Relaxed structures: Ca3LaY3Te8

One point defect at a time was put into Ca3LaY3Te8: Ca vacancy; Te-on-Ca antisite. The perfect cell has 30 atoms. Its lattice was held, and the atoms relaxed.

Ca3LaY3Te8 (R-3m), relaxed in r2SCAN+D3(BJ)-ATM (our DFT code):
{"group": "R-3m", "cell": {"a": 8.777, "c": 21.787}, "sites": [["Ca", "9d", 0, 0.5, 0.5], ["La", "3a", 0, 0, 0], ["Te", "6c", 0, 0, 0.2515], ["Te", "18h", 0.0146, 0.5073, 0.2489], ["Y", "9e", 0, 0.5, 0]]}

Ca3LaY3Te8 (R-3m), relaxed in LDA (CP2K):
{"group": "R-3m", "cell": {"a": 8.601, "c": 21.344}, "sites": [["Ca", "9d", 0, 0.5, 0.5], ["La", "3a", 0, 0, 0], ["Te", "6c", 0, 0, 0.2513], ["Te", "18h", 0.0179, 0.5089, 0.2478], ["Y", "9e", 0, 0.5, 0]]}

A neutral Ca vacancy in Ca3LaY3Te8 (R-3m), 30-atom cell, relaxed in r2SCAN (our DFT code):
{"group": "C2/m", "cell": {"a": 15.282, "b": 8.823, "c": 15.473, "beta": 109.22}, "sites": [["Ca", "2d", 0, 0.5, 0.5], ["Ca", "4e", 0.25, 0.25, 0], ["Ca", "4f", 0.25, 0.25, 0.5], ["La", "4i", 0.2481, 0, 0.2468], ["Te", "4i", 0.1174, 0.5, 0.876], ["Te", "4i", 0.1189, 0, 0.3756], ["Te", "4i", 0.1222, 0, 0.8729], ["Te", "4i", 0.1241, 0.5, 0.3719], ["Te", "8j", 0.1206, 0.2417, 0.6249], ["Te", "8j", 0.1234, 0.2614, 0.1265], ["Y", "4i", 0.2491, 0, 0.7524], ["Y", "8j", 0.0008, 0.2479, 0.2469]]}

A neutral Ca vacancy in Ca3LaY3Te8 (R-3m), 30-atom cell, relaxed in PBEsol (our DFT code):
{"group": "C2/m", "cell": {"a": 15.031, "b": 8.678, "c": 15.23, "beta": 109.21}, "sites": [["Ca", "2a", 0, 0, 0], ["Ca", "4e", 0.25, 0.25, 0], ["Ca", "4f", 0.25, 0.25, 0.5], ["La", "4i", 0.2482, 0.5, 0.7468], ["Te", "4i", 0.1165, 0, 0.3774], ["Te", "4i", 0.1181, 0.5, 0.8768], ["Te", "4i", 0.121, 0.5, 0.3749], ["Te", "4i", 0.1244, 0, 0.8717], ["Te", "8j", 0.12, 0.2607, 0.1241], ["Te", "8j", 0.1211, 0.2392, 0.6238], ["Y", "4i", 0.2497, 0.5, 0.2542], ["Y", "8j", 0.0007, 0.2519, 0.7472]]}

A neutral Ca vacancy in Ca3LaY3Te8 (R-3m), 30-atom cell, relaxed in r2SCAN+D3(BJ)-ATM (our DFT code):
{"group": "C2/m", "cell": {"a": 15.202, "b": 8.777, "c": 15.383, "beta": 109.23}, "sites": [["Ca", "2a", 0, 0, 0], ["Ca", "4e", 0.25, 0.25, 0], ["Ca", "4f", 0.25, 0.25, 0.5], ["La", "4i", 0.2479, 0.5, 0.7466], ["Te", "4i", 0.1173, 0, 0.3767], ["Te", "4i", 0.1186, 0.5, 0.8763], ["Te", "4i", 0.1219, 0.5, 0.3739], ["Te", "4i", 0.1242, 0, 0.872], ["Te", "8j", 0.1204, 0.2592, 0.1245], ["Te", "8j", 0.1222, 0.239, 0.6249], ["Y", "4i", 0.2496, 0.5, 0.2533], ["Y", "8j", 0.0007, 0.2521, 0.7469]]}

A neutral Ca vacancy in Ca3LaY3Te8 (R-3m), 30-atom cell, relaxed in LDA (CP2K):
{"group": "C2/m", "cell": {"a": 14.898, "b": 8.601, "c": 15.071, "beta": 109.24}, "sites": [["Ca", "2d", 0, 0.5, 0.5], ["Ca", "4e", 0.25, 0.25, 0], ["Ca", "4f", 0.25, 0.25, 0.5], ["La", "4i", 0.2481, 0, 0.2466], ["Te", "4i", 0.1162, 0.5, 0.8784], ["Te", "4i", 0.1176, 0, 0.3778], ["Te", "4i", 0.1208, 0, 0.8758], ["Te", "4i", 0.1246, 0.5, 0.3718], ["Te", "8j", 0.1195, 0.2379, 0.6233], ["Te", "8j", 0.1198, 0.2614, 0.1222], ["Y", "4i", 0.2499, 0.5, 0.2446], ["Y", "8j", 0.0006, 0.2481, 0.2471]]}

A neutral Te-on-Ca antisite in Ca3LaY3Te8 (R-3m), 30-atom cell, relaxed in r2SCAN (our DFT code) (doubtful: the cell, or its vacuum, may be too small for this result):
30
Lattice="-8.8232 0 0 -4.4116 -7.6411 0 4.4116 -2.547 14.6101" pbc="T T T"
La -0.015 -0.054 0.194
Y -6.796 -3.71 0.317
Y -2.06 -3.71 0.315
Te -8.839 -5.499 1.714
Te -6.033 -1.228 1.817
Te -2.819 -1.229 1.816
Te -4.427 -5.001 1.935
Te -8.837 -2.174 2.376
Ca -6.616 -6.39 3.758
Ca -2.239 -6.39 3.758
Te -8.839 -7.754 5.563
Te -4.427 -7.659 5.627
Te -6.541 -3.773 5.551
Te -2.314 -3.773 5.551
Y -4.427 -5.092 7.328
La -0.016 -5.064 7.324
Y -2.204 -1.303 7.343
Y 2.172 -1.303 7.343
Te -4.427 -2.565 9.149
Te -6.546 -6.419 9.178
Te -2.309 -6.419 9.178
Te -0.016 -2.451 9.228
Ca -0.016 -7.626 10.928
Ca -2.226 -3.844 11.026
Ca 2.195 -3.844 11.026
Te -6.69 -8.803 12.812
Te -2.163 -8.804 12.812
Te -4.427 -5.206 12.831
Te -0.016 -5.221 12.878
Y -0.016 -2.487 14.21

A neutral Te-on-Ca antisite in Ca3LaY3Te8 (R-3m), 30-atom cell, relaxed in PBEsol (our DFT code) (doubtful: the cell, or its vacuum, may be too small for this result):
30
Lattice="-8.6782 0 0 -4.3391 -7.5155 0 4.3391 -2.5052 14.3822" pbc="T T T"
La -0.015 -0.047 0.174
Y -6.682 -3.665 0.292
Y -2.026 -3.665 0.293
Te -8.694 -5.419 1.717
Te -5.914 -1.23 1.844
Te -2.795 -1.229 1.843
Te -4.354 -4.901 1.911
Te -8.693 -2.164 2.37
Ca -6.493 -6.274 3.714
Ca -2.216 -6.274 3.714
Te -6.443 -3.678 5.421
Te -2.266 -3.678 5.421
Te -8.693 -7.637 5.457
Te -4.354 -7.573 5.514
Y -4.354 -5.004 7.18
La -0.015 -4.974 7.211
Y -2.175 -1.275 7.239
Y 2.145 -1.275 7.239
Te -6.41 -6.31 9.045
Te -2.298 -6.31 9.045
Te -4.354 -2.538 9.009
Te -0.015 -2.385 9.108
Ca -0.015 -7.498 10.724
Ca -2.181 -3.778 10.858
Ca 2.15 -3.779 10.858
Te -6.573 -8.636 12.601
Te -2.136 -8.636 12.601
Te -4.354 -5.138 12.611
Te -0.015 -5.161 12.696
Y -0.015 -2.452 13.984

A neutral Te-on-Ca antisite in Ca3LaY3Te8 (R-3m), 30-atom cell, relaxed in r2SCAN+D3(BJ)-ATM (our DFT code) (doubtful: the cell, or its vacuum, may be too small for this result):
30
Lattice="-8.7767 0 0 -4.3883 -7.6008 0 4.3883 -2.5336 14.5249" pbc="T T T"
La -0.016 -0.054 0.191
Y -6.757 -3.696 0.31
Y -2.05 -3.696 0.31
Te -8.792 -5.469 1.719
Te -5.998 -1.234 1.83
Te -2.81 -1.233 1.83
Te -4.404 -4.971 1.93
Te -8.791 -2.16 2.378
Ca -6.578 -6.357 3.737
Ca -2.23 -6.357 3.737
Te -8.792 -7.717 5.521
Te -6.509 -3.742 5.495
Te -2.298 -3.742 5.494
Te -4.404 -7.627 5.584
Y -4.404 -5.06 7.272
La -0.015 -5.033 7.277
Y -2.193 -1.294 7.301
Y 2.162 -1.294 7.301
Te -6.502 -6.383 9.13
Te -2.305 -6.383 9.13
Te -4.404 -2.554 9.098
Te -0.015 -2.429 9.186
Ca -0.015 -7.585 10.857
Ca -2.212 -3.822 10.964
Ca 2.181 -3.823 10.964
Te -6.649 -8.752 12.731
Te -2.159 -8.752 12.731
Te -4.404 -5.187 12.745
Te -0.016 -5.2 12.805
Y -0.016 -2.479 14.137

A neutral Te-on-Ca antisite in Ca3LaY3Te8 (R-3m), 30-atom cell, relaxed in LDA (CP2K) (doubtful: the cell, or its vacuum, may be too small for this result):
30
Lattice="-8.6014 0 0 -4.3007 -7.4491 0 4.3007 -2.483 14.229" pbc="T T T"
La -0.015 -0.043 0.157
Y -6.621 -3.64 0.285
Y -2.011 -3.639 0.284
Te -8.617 -5.385 1.693
Te -5.86 -1.22 1.847
Te -2.772 -1.218 1.844
Te -4.316 -4.858 1.902
Te -8.616 -2.193 2.365
Ca -6.441 -6.2 3.688
Ca -2.191 -6.2 3.689
Te -6.379 -3.631 5.348
Te -2.253 -3.63 5.348
Te -8.616 -7.57 5.395
Te -4.316 -7.503 5.443
Y -4.316 -4.956 7.096
La -0.015 -4.921 7.141
Y -2.154 -1.257 7.164
Y 2.124 -1.257 7.164
Te -4.316 -2.514 8.915
Te -6.343 -6.256 8.963
Te -2.289 -6.256 8.963
Te -0.015 -2.346 9.029
Ca -8.617 -7.434 10.604
Ca -2.162 -3.746 10.737
Ca 2.132 -3.746 10.737
Te -6.499 -8.558 12.45
Te -2.132 -8.559 12.449
Te -4.316 -5.108 12.464
Te -0.015 -5.118 12.551
Y -0.015 -2.441 13.83
